Relaxed structures: IrNi5

Films of IrNi5 with (010) faces were cut to different thicknesses. Each has the bulk's composition, and bare surfaces. Indices refer to the conventional cell of the ordered crystal (Amm2). On the hexagonal axes of the simpler crystal in which Ni and Ir aren't told apart, (010) is of the type {11-20}. The in-plane lattice was held at the bulk's, and all atoms relaxed.

The (010) surface of IrNi5 (Amm2), 3.8 Å film, spin-polarized, relaxed in r2SCAN:
18
Lattice="12.9874 0 0 0 4.1056 0 0 0 15.5412" pbc="T T F"
Ir 5.04 2.053 6.479
Ni 2.084 0 6.646
Ni 6.395 0 6.623
Ni 10.708 0 6.625
Ni 0.774 2.053 6.635
Ni 9.298 2.053 6.637
Ni 4.209 0 7.771
Ni 8.539 0 7.771
Ni 12.914 0 7.771
Ni 2.914 2.053 7.771
Ni 7.214 2.053 7.771
Ir 11.534 2.053 7.771
Ni 2.084 0 8.895
Ni 6.395 0 8.918
Ni 10.708 0 8.917
Ni 0.774 2.053 8.906
Ni 9.298 2.053 8.904
Ir 5.04 2.053 9.062

The (010) surface of IrNi5 (Amm2), 3.8 Å film, spin-polarized, relaxed in PBEsol:
18
Lattice="12.9047 0 0 0 4.0802 0 0 0 15.5412" pbc="T T F"
Ni 2.048 0 6.641
Ni 6.346 0 6.613
Ni 10.665 0 6.623
Ni 0.746 2.04 6.627
Ir 5.034 2.04 6.561
Ni 9.261 2.04 6.633
Ni 4.139 0 7.771
Ni 8.501 0 7.771
Ni 12.822 0 7.771
Ni 2.851 2.04 7.771
Ni 7.213 2.04 7.771
Ir 11.458 2.04 7.771
Ni 2.048 0 8.9
Ni 6.346 0 8.928
Ni 10.665 0 8.918
Ni 0.746 2.04 8.914
Ni 9.261 2.04 8.909
Ir 5.034 2.04 8.98

The (010) surface of IrNi5 (Amm2), 5.1 Å film, spin-polarized, relaxed in r2SCAN:
24
Lattice="12.9874 0 0 0 4.1056 0 0 0 16.8118" pbc="T T F"
Ni 10.655 0 6.53
Ni 0.822 2.053 6.565
Ir 5.058 2.053 6.635
Ni 9.236 2.053 6.623
Ni 2.155 0 6.67
Ni 6.376 0 6.736
Ni 12.934 0 7.587
Ir 11.524 2.053 7.566
Ni 8.549 0 7.771
Ni 2.867 2.053 7.806
Ni 4.228 0 7.873
Ni 7.206 2.053 7.888
Ni 10.722 0 8.938
Ni 0.713 2.053 8.923
Ni 2.055 0 9.041
Ni 9.361 2.053 9.006
Ni 6.44 0 9.224
Ir 5.03 2.053 9.245
Ni 8.648 0 10.142
Ni 12.87 0 10.076
Ni 2.742 2.053 10.189
Ni 7.316 2.053 10.247
Ir 11.552 2.053 10.177
Ni 4.161 0 10.281

The (010) surface of IrNi5 (Amm2), 5.1 Å film, spin-polarized, relaxed in PBEsol:
24
Lattice="12.9047 0 0 0 4.0802 0 0 0 16.8118" pbc="T T F"
Ni 10.622 0 6.564
Ni 0.767 2.04 6.582
Ir 5.041 2.04 6.624
Ni 9.191 2.04 6.622
Ni 2.092 0 6.691
Ni 6.367 0 6.693
Ir 11.43 2.04 7.61
Ni 8.515 0 7.748
Ni 12.841 0 7.67
Ni 4.199 0 7.819
Ni 2.849 2.04 7.763
Ni 7.175 2.04 7.865
Ni 0.723 2.04 8.947
Ni 10.651 0 8.992
Ni 9.301 2.04 9.049
Ni 2.063 0 9.063
Ni 6.389 0 9.142
Ir 4.977 2.04 9.202
Ni 8.545 0 10.121
Ni 12.82 0 10.119
Ni 4.17 0 10.248
Ni 2.738 2.04 10.189
Ni 7.22 2.04 10.23
Ir 11.494 2.04 10.188

The (010) surface of IrNi5 (Amm2), 6.4 Å film, spin-polarized, relaxed in r2SCAN:
30
Lattice="12.9874 0 0 0 4.1056 0 0 0 18.0823" pbc="T T F"
Ir 5.065 2.053 6.504
Ni 6.379 0 6.637
Ni 10.721 0 6.624
Ni 0.74 2.053 6.647
Ni 2.047 0 6.681
Ni 9.309 2.053 6.658
Ni 8.573 0 7.75
Ni 2.86 2.053 7.729
Ir 11.513 2.053 7.702
Ni 4.199 0 7.759
Ni 12.938 0 7.773
Ni 7.215 2.053 7.766
Ni 2.136 0 9.041
Ni 6.511 0 9.041
Ni 10.744 0 9.041
Ni 0.742 2.053 9.041
Ir 5.002 2.053 9.041
Ni 9.279 2.053 9.041
Ni 4.199 0 10.324
Ni 8.573 0 10.332
Ni 12.938 0 10.309
Ni 7.215 2.053 10.316
Ni 2.86 2.053 10.353
Ir 11.513 2.053 10.38
Ni 2.047 0 11.401
Ni 6.379 0 11.445
Ni 0.74 2.053 11.436
Ni 9.309 2.053 11.425
Ni 10.721 0 11.459
Ir 5.065 2.053 11.579

The (010) surface of IrNi5 (Amm2), 6.4 Å film, spin-polarized, relaxed in PBEsol:
30
Lattice="12.9047 0 0 0 4.0802 0 0 0 18.0823" pbc="T T F"
Ir 5.024 2.04 6.531
Ni 6.359 0 6.637
Ni 10.67 0 6.641
Ni 2.057 0 6.687
Ni 0.73 2.04 6.65
Ni 9.243 2.04 6.665
Ni 8.519 0 7.749
Ni 2.83 2.04 7.738
Ir 11.435 2.04 7.711
Ni 4.189 0 7.77
Ni 12.859 0 7.773
Ni 7.167 2.04 7.77
Ni 2.108 0 9.041
Ni 6.448 0 9.041
Ni 10.658 0 9.041
Ni 0.717 2.04 9.041
Ir 4.962 2.04 9.041
Ni 9.216 2.04 9.041
Ni 4.189 0 10.313
Ni 8.519 0 10.334
Ni 12.859 0 10.31
Ni 2.83 2.04 10.344
Ni 7.167 2.04 10.312
Ir 11.435 2.04 10.371
Ni 2.057 0 11.395
Ni 6.359 0 11.445
Ni 10.67 0 11.441
Ni 0.73 2.04 11.432
Ni 9.243 2.04 11.417
Ir 5.024 2.04 11.552

The (010) surface of IrNi5 (Amm2), 7.6 Å film, spin-polarized, relaxed in r2SCAN:
36
Lattice="12.9874 0 0 0 4.1056 0 0 0 19.3529" pbc="T T F"
Ir 5.046 2.053 6.535
Ni 10.674 0 6.609
Ni 0.788 2.053 6.627
Ni 9.258 2.053 6.647
Ni 2.111 0 6.696
Ni 6.377 0 6.696
Ir 11.523 2.053 7.629
Ni 12.936 0 7.705
Ni 4.215 0 7.836
Ni 8.551 0 7.767
Ni 2.875 2.053 7.768
Ni 7.199 2.053 7.836
Ni 2.115 0 9.048
Ni 10.728 0 8.998
Ni 0.731 2.053 8.992
Ni 9.285 2.053 9.02
Ni 6.502 0 9.109
Ir 5.008 2.053 9.095
Ni 0.008 0 10.244
Ni 8.609 0 10.305
Ni 2.791 2.053 10.333
Ir 11.502 2.053 10.258
Ni 4.234 0 10.355
Ni 7.224 2.053 10.36
Ni 10.709 0 11.516
Ni 0.705 2.053 11.517
Ni 2.057 0 11.586
Ni 6.442 0 11.648
Ni 9.369 2.053 11.584
Ir 5.029 2.053 11.723
Ni 4.181 0 12.744
Ni 8.605 0 12.657
Ni 12.871 0 12.657
Ni 2.765 2.053 12.705
Ni 7.281 2.053 12.726
Ir 11.54 2.053 12.818

The (010) surface of IrNi5 (Amm2), 7.6 Å film, spin-polarized, relaxed in PBEsol:
36
Lattice="12.9047 0 0 0 4.0802 0 0 0 19.3529" pbc="T T F"
Ni 10.61 0 6.625
Ni 0.783 2.04 6.637
Ir 5.02 2.04 6.59
Ni 2.102 0 6.711
Ni 6.342 0 6.683
Ni 9.211 2.04 6.658
Ir 11.452 2.04 7.641
Ni 12.855 0 7.723
Ni 8.495 0 7.771
Ni 2.841 2.04 7.802
Ni 7.163 2.04 7.843
Ni 4.194 0 7.852
Ni 10.662 0 9.004
Ni 0.712 2.04 9.003
Ni 9.233 2.04 9.027
Ni 2.093 0 9.067
Ni 6.442 0 9.101
Ir 4.971 2.04 9.104
Ir 11.424 2.04 10.249
Ni 4.21 0 10.349
Ni 8.545 0 10.286
Ni 12.895 0 10.252
Ni 2.781 2.04 10.326
Ni 7.164 2.04 10.35
Ni 10.646 0 11.5
Ni 0.711 2.04 11.51
Ni 2.043 0 11.582
Ni 6.403 0 11.63
Ni 9.294 2.04 11.551
Ir 5 2.04 11.712
Ni 8.554 0 12.642
Ni 4.158 0 12.728
Ni 12.794 0 12.67
Ni 2.759 2.04 12.695
Ni 7.235 2.04 12.716
Ir 11.472 2.04 12.763
